Relaxed structures: GeSnO4

In GeSnO4, every Ge atom was replaced by C or Ti. Each began in the structure of GeSnO4, and the atoms and the lattice relaxed within its symmetry.

TiSnO4 (Cmmm), relaxed in PBEsol (VASP):
{"group": "Cmmm", "cell": {"a": 6.633, "b": 6.653, "c": 3.071}, "sites": [["O", "4h", 0.2041, 0, 0.5], ["O", "4i", 0, 0.3139, 0], ["Sn", "2a", 0, 0, 0], ["Ti", "2c", 0, 0.5, 0.5]]}

TiSnO4 (Cmmm), held on the lattice of GeSnO4, relaxed in PBEsol (VASP):
{"group": "Cmmm", "cell": {"a": 6.45, "b": 6.562, "c": 3.06}, "sites": [["O", "4h", 0.2043, 0, 0.5], ["O", "4i", 0, 0.3129, 0], ["Sn", "2a", 0, 0, 0], ["Ti", "2c", 0, 0.5, 0.5]]}
